Computed properties of Mg3YAu4 (P4/mmm)

Mg3YAu4 was built from Mg3YPd4 (P4/mmm) by replacing Pd by Au.

Method
The geometry is from r2SCAN (our DFT code, 500 eV cutoff) under symmetry constraints. Values from PBEsol (our DFT code), the machine-learned potential PET-OMAD-S and OFR2 (VASP) follow a separate relaxation.

Computing times, on virtual CPUs of a shared AMD EPYC server
Method | k-points | One run
r2SCAN (our DFT code) | 8×8×6 | 53 s on 1 CPU
r2SCAN (VASP) | 8×8×6 | not given
PBEsol (our DFT code) | 8×8×6 | 47 s on 1 CPU
MS2 (VASP) | 8×8×6 | not given
OFR2 (VASP) | 8×8×6 | not given
HSE06 (our DFT code) | 7×7×5 | 43 s on 6 CPUs
PET-OMAD-S | n/a | under 1 s on 1 CPU
One run is the wall time to compute the 8-atom cell from scratch, at fixed geometry with those k-points, plus any analysis of its bands, orbitals and charges, which differs between methods.

OFR2 is an orbital-free form of r2SCAN, made for metals, which takes the density's Laplacian in place of the kinetic energy density. The density of states is a broadened average over interpolated bands, and can be 20% or more from the value at the Fermi level itself.

Structure
Tetragonal, P4/mmm (No. 123), with a = 4.732 Å, c = 6.834 Å
Mg 1b (0, 0, 1/2), 1c (1/2, 1/2, 0), 1d (1/2, 1/2, 1/2)
Y 1a (0, 0, 0)
Au 4i (0, 1/2, 0.269)

Properties
Property | Method and value
Formation energy (eV/atom) | r2SCAN gives −0.683, PBEsol gives −0.661, PET-OMAD-S gives −0.662, OFR2 gives −0.644
Volume per atom (Å³) | r2SCAN gives 19.12, PBEsol gives 18.77, PET-OMAD-S gives 18.69, OFR2 gives 18.66
Bulk modulus (GPa) | PBEsol gives 92, PET-OMAD-S gives 87
Density of states at E_F (states/eV per atom) | r2SCAN gives 0.40, PBEsol gives 0.42, OFR2 gives 0.41
Highest phonon at Γ (cm⁻¹) | PBEsol gives 257, PET-OMAD-S gives 257

It has no band gap in r2SCAN. It has none in HSE06 either.

Stability
At 0 K, PET-OMAD-S finds no imaginary vibration in a supercell of 64 atoms.